Relaxed structures: TiGeO4

In TiGeO4, one Ge atom in 8 was replaced by B or Ga. All runs used one cell of 48 atoms, in which the atoms and the lattice relaxed.

TiGeO4 (I41md), relaxed in r2SCAN:
{"group": "I4_1md", "cell": {"a": 6.351, "c": 5.877}, "sites": [["Ge", "4a", 0, 0, 0.7523], ["O", "8b", 0, 0.3044, 0.7575], ["O", "8b", 0, 0.3059, 0.2418], ["Ti", "4a", 0, 0, 0.249]]}

TiGeO4 (I41md), relaxed in PBEsol:
{"group": "I4_1md", "cell": {"a": 6.358, "c": 5.884}, "sites": [["Ge", "4a", 0, 0, 0.7525], ["O", "8b", 0, 0.3047, 0.7562], ["O", "8b", 0, 0.3058, 0.2433], ["Ti", "4a", 0, 0, 0.2486]]}

TiGeO4 (I41md), relaxed in r2SCAN+rVV10:
{"group": "I4_1md", "cell": {"a": 6.333, "c": 5.873}, "sites": [["Ge", "4a", 0, 0, 0.7522], ["O", "8b", 0, 0.304, 0.7575], ["O", "8b", 0, 0.3057, 0.2418], ["Ti", "4a", 0, 0, 0.2491]]}

TiGeO4 (I41md), relaxed in HSE06:
{"group": "I4_1md", "cell": {"a": 6.339, "c": 5.855}, "sites": [["Ge", "4a", 0, 0, 0.752], ["O", "8b", 0, 0.3049, 0.7571], ["O", "8b", 0, 0.3061, 0.2425], ["Ti", "4a", 0, 0, 0.2488]]}

Ga substituting for Ge in TiGeO4 (I41md), 1 in 8, relaxed in r2SCAN:
48
Lattice="-0.0002 -6.3727 5.8801 -6.3632 -0.0005 5.8797 -0.0006 -6.3723 -5.8798" pbc="T T T"
Ge -0.017 -6.371 -4.409
O -0.012 -7.629 -2.974
O -0.012 -5.11 -2.975
Ti -3.193 -6.372 -2.891
O -1.248 -9.566 -1.508
O -4.46 -6.37 -1.482
O -1.915 -6.371 -1.481
Ti -0.011 -6.366 -1.463
O -1.247 -3.174 -1.509
O -3.189 -8.364 -0.047
Ga -3.187 -6.371 -0.001
O -3.189 -4.377 -0.049
O 0 -11.503 0.056
O -0.009 -7.61 0.056
O -0.01 -5.131 0.056
O -1.238 -9.556 1.52
Ti -3.178 -9.547 1.463
O -4.481 -6.369 1.499
O -1.895 -6.37 1.5
Ti -3.178 -3.202 1.464
O -1.238 -3.184 1.52
Ge -0.009 -9.555 2.933
O 0 -7.629 2.906
Ti -3.192 -6.372 2.908
O -0.001 -5.11 2.905
Ge -0.009 -3.182 2.933
O -3.186 -10.789 2.993
O -3.187 -8.326 2.986
O -3.186 -4.415 2.988
O -3.186 -1.952 2.993
O -5.125 -9.548 4.367
Ge -3.181 -9.547 4.397
Ti -0.008 -6.366 4.417
O -5.125 -3.194 4.367
Ge -3.181 -3.192 4.398
O -4.422 -6.371 4.46
O -1.951 -6.371 4.461
O -3.188 -8.29 5.837
O -3.188 -4.452 5.836
Ti -6.352 -9.555 5.89
Ge -3.187 -6.373 5.867
Ti -6.352 -3.182 5.89
O -6.362 -1.238 5.936
O -4.436 -6.371 7.307
O -1.939 -6.371 7.306
O -5.136 -9.557 7.404
Ge -6.362 -6.371 7.351
O -5.137 -3.185 7.404

Ga substituting for Ge in TiGeO4 (I41md), 1 in 8, relaxed in r2SCAN+rVV10:
48
Lattice="-0.0002 -6.355 5.8749 -6.3453 -0.0001 5.8749 -0.0001 -6.355 -5.8749" pbc="T T T"
Ge -0.015 -6.351 -4.405
O -0.011 -7.61 -2.972
O -0.011 -5.094 -2.972
Ti -3.18 -6.355 -2.89
O -1.246 -9.538 -1.508
O -4.448 -6.353 -1.48
O -1.908 -6.352 -1.48
Ti -0.008 -6.356 -1.462
O -1.246 -3.165 -1.508
O -3.179 -8.337 -0.048
Ga -3.177 -6.355 0
O -3.179 -4.368 -0.049
O 0 -11.469 0.056
O -0.009 -7.589 0.056
O -0.008 -5.114 0.056
O 0.001 -1.234 0.056
Ti -3.173 -9.519 1.461
O -1.235 -9.53 1.52
O -4.469 -6.352 1.497
O -1.887 -6.352 1.497
Ti -3.173 -3.192 1.461
O -1.236 -3.175 1.52
Ge -0.007 -9.532 2.93
Ti -3.18 -6.355 2.906
Ge -0.007 -3.176 2.93
O -3.177 -10.76 2.99
O -3.177 -8.301 2.985
O -3.177 -4.404 2.986
O -3.177 -1.945 2.99
O -5.108 -9.52 4.364
Ge -3.174 -9.521 4.394
Ti -0.005 -6.356 4.413
O -5.108 -3.183 4.364
Ge -3.175 -3.183 4.394
O -4.411 -6.353 4.456
O -1.944 -6.353 4.457
O -3.178 -8.265 5.832
O -3.178 -4.441 5.831
Ti -6.341 -9.532 5.884
Ge -3.178 -6.355 5.862
Ti -6.341 -3.177 5.884
Ge -6.342 -6.351 7.345
O -4.425 -6.352 7.301
O -1.931 -6.352 7.3
O -5.12 -9.53 7.397
O -5.12 -3.175 7.397
O -6.345 -7.61 8.778
O -6.344 -5.094 8.778
